Crystal record: Mg2Ir2Si (P4/mbm)

The starting structure is a calculated one from the Open Quantum Materials Database.

Structure relaxed by r2SCAN in our DFT code. Also run on that structure: the hybrid HSE06 (our DFT code). Relaxed separately: PBEsol (our DFT code) and the machine-learned potential MACE-MPA-0.

Computing times, on virtual CPUs of a shared AMD EPYC server
Method | k-points | One run
r2SCAN (our DFT code) | 5×5×7 | 36 s on 1 CPU
r2SCAN (VASP) | 5×5×7 | not given
PBEsol (our DFT code) | 5×5×7 | 44 s on 1 CPU
TM (VASP) | 5×5×7 | not given
r2SCAN+SOC (our DFT code) | 5×5×7 | 34 s on 2 CPUs
HSE06 (our DFT code) | 5×5×7 | 44 s on 4 CPUs
MACE-MPA-0 | n/a | under 1 s on 1 CPU
One run is the wall time to compute the 10-atom cell from scratch, at fixed geometry with those k-points, plus any analysis of its bands, orbitals and charges, which differs between methods.

HSE06 tends to make a metal's bands too wide and its moments too large, so a GGA is often nearer to measurement. The density of states is a broadened average over interpolated bands, and can be 20% or more from the value at the Fermi level itself.

Property | Method and value
Formation energy (eV/atom) | r2SCAN gives −0.598, PBEsol gives −0.521, MACE-MPA-0 gives −0.519
Volume per atom (Å³) | r2SCAN gives 16.23, PBEsol gives 16.15, MACE-MPA-0 gives 16.33
Bulk modulus (GPa) | PBEsol gives 146, MACE-MPA-0 gives 134
Density of states at E_F (states/eV per atom) | r2SCAN gives 0.43, HSE06 gives 0.32, PBEsol gives 0.47
Shear modulus (GPa) | PBEsol gives 50, MACE-MPA-0 gives 33
Highest phonon at Γ (cm⁻¹) | PBEsol gives 445, MACE-MPA-0 gives 361

It has no band gap in r2SCAN. It has none in HSE06 either.

At 0 K, PBEsol finds no imaginary vibration at the zone centre, though MACE-MPA-0 finds it unstable, with imaginary vibration at the zone centre (down to 33i cm⁻¹).

The crystal is tetragonal (P4/mbm). Its primitive cell in extended XYZ format, in Å:
10
Lattice="6.1032 0 0 0 6.1032 0 0 0 4.3569" pbc="T T T"
Mg 1.004 4.055 0
Mg 5.099 2.048 0
Mg 2.048 1.004 0
Mg 4.055 5.099 0
Si 0 0 2.178
Si 3.052 3.052 2.178
Ir 2.142 5.194 2.178
Ir 3.961 0.909 2.178
Ir 0.909 2.142 2.178
Ir 5.194 3.961 2.178